Relaxed structures: WMo2VS8

One point defect at a time was put into WMo2VS8: S vacancy (site 2 of 8); S vacancy (site 6 of 8); W-on-Mo antisite (site 1 of 2). The perfect cell has 36 atoms. Its lattice was held, and the atoms relaxed.

WMo2VS8 (P3m1), spin-polarized, relaxed in rVV10:
{"group": "P3m1", "cell": {"a": 3.214, "c": 24.66}, "sites": [["Mo", "1a", 0, 0, 0.6253], ["Mo", "1c", "2/3", "1/3", 0.8768], ["S", "1a", 0, 0, 0.309], ["S", "1a", 0, 0, 0.4374], ["S", "1a", 0, 0, 0.8129], ["S", "1a", 0, 0, 0.9407], ["S", "1c", "2/3", "1/3", 0.0642], ["S", "1c", "2/3", "1/3", 0.1852], ["S", "1c", "2/3", "1/3", 0.5614], ["S", "1c", "2/3", "1/3", 0.6892], ["V", "1a", 0, 0, 0.1247], ["W", "1c", "2/3", "1/3", 0.3732]]}

A neutral S vacancy (site 2 of 8) in WMo2VS8 (P3m1), 36-atom cell, spin-polarized, relaxed in rVV10:
{"group": "P31m", "cell": {"a": 5.567, "c": 24.66}, "sites": [["Mo", "1a", 0, 0, 0.8739], ["Mo", "2b", "1/3", "2/3", 0.8742], ["Mo", "3c", 0, 0.3333, 0.6236], ["S", "1a", 0, 0, 0.1238], ["S", "1a", 0, 0, 0.5597], ["S", "1a", 0, 0, 0.6875], ["S", "2b", "1/3", "2/3", 0.0578], ["S", "2b", "1/3", "2/3", 0.1881], ["S", "2b", "1/3", "2/3", 0.5597], ["S", "2b", "1/3", "2/3", 0.6875], ["S", "3c", 0, 0.3325, 0.938], ["S", "3c", 0, 0.3325, 0.3081], ["S", "3c", 0, 0.3336, 0.4366], ["S", "3c", 0, 0.3337, 0.8102], ["V", "3c", 0, 0.4083, 0.1229], ["W", "1a", 0, 0, 0.3725], ["W", "2b", "1/3", "2/3", 0.3723]]}

A neutral S vacancy (site 2 of 8) in WMo2VS8 (P3m1), 36-atom cell, spin-polarized, relaxed in r2SCAN+D3(BJ):
{"group": "P31m", "cell": {"a": 5.488, "c": 24.551}, "sites": [["Mo", "1a", 0, 0, 0.8736], ["Mo", "2b", "1/3", "2/3", 0.8739], ["Mo", "3c", 0, 0.3333, 0.6236], ["S", "1a", 0, 0, 0.1244], ["S", "1a", 0, 0, 0.5603], ["S", "1a", 0, 0, 0.6869], ["S", "2b", "1/3", "2/3", 0.0581], ["S", "2b", "1/3", "2/3", 0.1877], ["S", "2b", "1/3", "2/3", 0.5603], ["S", "2b", "1/3", "2/3", 0.6868], ["S", "3c", 0, 0.3325, 0.9371], ["S", "3c", 0, 0.3326, 0.3091], ["S", "3c", 0, 0.3336, 0.4362], ["S", "3c", 0, 0.3337, 0.8105], ["V", "3c", 0, 0.4097, 0.1229], ["W", "1a", 0, 0, 0.3728], ["W", "2b", "1/3", "2/3", 0.3725]]}

A neutral S vacancy (site 6 of 8) in WMo2VS8 (P3m1), 36-atom cell, spin-polarized, relaxed in rVV10:
{"group": "P31m", "cell": {"a": 5.567, "c": 24.66}, "sites": [["Mo", "1a", 0, 0, 0.8759], ["Mo", "2b", "1/3", "2/3", 0.8759], ["Mo", "3c", 0, 0.3351, 0.6262], ["S", "1a", 0, 0, 0.0638], ["S", "1a", 0, 0, 0.1849], ["S", "1a", 0, 0, 0.5649], ["S", "2b", "1/3", "2/3", 0.0638], ["S", "2b", "1/3", "2/3", 0.1849], ["S", "2b", "1/3", "2/3", 0.5619], ["S", "2b", "1/3", "2/3", 0.6901], ["S", "3c", 0, 0.3331, 0.4377], ["S", "3c", 0, 0.3332, 0.812], ["S", "3c", 0, 0.3333, 0.9398], ["S", "3c", 0, 0.3334, 0.3092], ["V", "3c", 0, 0.3333, 0.1243], ["W", "1a", 0, 0, 0.3734], ["W", "2b", "1/3", "2/3", 0.3735]]}

A neutral S vacancy (site 6 of 8) in WMo2VS8 (P3m1), 36-atom cell, spin-polarized, relaxed in r2SCAN+D3(BJ):
{"group": "P31m", "cell": {"a": 5.488, "c": 24.551}, "sites": [["Mo", "1a", 0, 0, 0.8756], ["Mo", "2b", "1/3", "2/3", 0.8756], ["Mo", "3c", 0, 0.3342, 0.6261], ["S", "1a", 0, 0, 0.0642], ["S", "1a", 0, 0, 0.1846], ["S", "1a", 0, 0, 0.5653], ["S", "2b", "1/3", "2/3", 0.0642], ["S", "2b", "1/3", "2/3", 0.1846], ["S", "2b", "1/3", "2/3", 0.5625], ["S", "2b", "1/3", "2/3", 0.6893], ["S", "3c", 0, 0.3331, 0.8123], ["S", "3c", 0, 0.3331, 0.4372], ["S", "3c", 0, 0.3334, 0.9389], ["S", "3c", 0, 0.3334, 0.3101], ["V", "3c", 0, 0.3333, 0.1244], ["W", "1a", 0, 0, 0.3737], ["W", "2b", "1/3", "2/3", 0.3737]]}

A neutral W-on-Mo antisite (site 1 of 2) in WMo2VS8 (P3m1), 36-atom cell, spin-polarized, relaxed in rVV10:
{"group": "P31m", "cell": {"a": 5.567, "c": 24.66}, "sites": [["Mo", "2b", "1/3", "2/3", 0.6252], ["Mo", "3c", 0, "2/3", 0.877], ["S", "1a", 0, 0, 0.3089], ["S", "1a", 0, 0, 0.4373], ["S", "1a", 0, 0, 0.8131], ["S", "1a", 0, 0, 0.9409], ["S", "2b", "1/3", "2/3", 0.3089], ["S", "2b", "1/3", "2/3", 0.4373], ["S", "2b", "1/3", "2/3", 0.8131], ["S", "2b", "1/3", "2/3", 0.9409], ["S", "3c", 0, 0.6667, 0.0642], ["S", "3c", 0, "2/3", 0.1852], ["S", "3c", 0, 0.6674, 0.6893], ["S", "3c", 0, 0.6674, 0.5613], ["V", "1a", 0, 0, 0.1247], ["V", "2b", "1/3", "2/3", 0.1247], ["W", "1a", 0, 0, 0.6253], ["W", "3c", 0, "2/3", 0.3731]]}

A neutral W-on-Mo antisite (site 1 of 2) in WMo2VS8 (P3m1), 36-atom cell, spin-polarized, relaxed in r2SCAN+D3(BJ):
{"group": "P31m", "cell": {"a": 5.488, "c": 24.551}, "sites": [["Mo", "2b", "1/3", "2/3", 0.6252], ["Mo", "3c", 0, 0.6667, 0.8765], ["S", "1a", 0, 0, 0.31], ["S", "1a", 0, 0, 0.4371], ["S", "1a", 0, 0, 0.8133], ["S", "1a", 0, 0, 0.9398], ["S", "2b", "1/3", "2/3", 0.31], ["S", "2b", "1/3", "2/3", 0.4371], ["S", "2b", "1/3", "2/3", 0.8133], ["S", "2b", "1/3", "2/3", 0.9398], ["S", "3c", 0, 0.6667, 0.0645], ["S", "3c", 0, "2/3", 0.1849], ["S", "3c", 0, 0.6675, 0.6886], ["S", "3c", 0, 0.6675, 0.5619], ["V", "1a", 0, 0, 0.1247], ["V", "2b", "1/3", "2/3", 0.1247], ["W", "1a", 0, 0, 0.6252], ["W", "3c", 0, 0.6667, 0.3735]]}
